Relaxed structures: PdTe2

In PdTe2, a fraction x of the Te atoms was replaced by S. Every composition used one cell of 12 atoms with 8 of these sites, and the atoms and the lattice relaxed.

Pd4Te3S5 (R3), relaxed in PBE (VASP):
{"group": "R3", "cell": {"a": 8.902, "c": 10.752}, "sites": [["Pd", "3a", 0, 0, 0.9868], ["Pd", "9b", 0.1553, 0.3376, 0.338], ["S", "3a", 0, 0, 0.41], ["S", "3a", 0, 0, 0.6], ["S", "9b", 0.0206, 0.2609, 0.8683], ["Te", "9b", 0.0865, 0.6765, 0.7948]]}
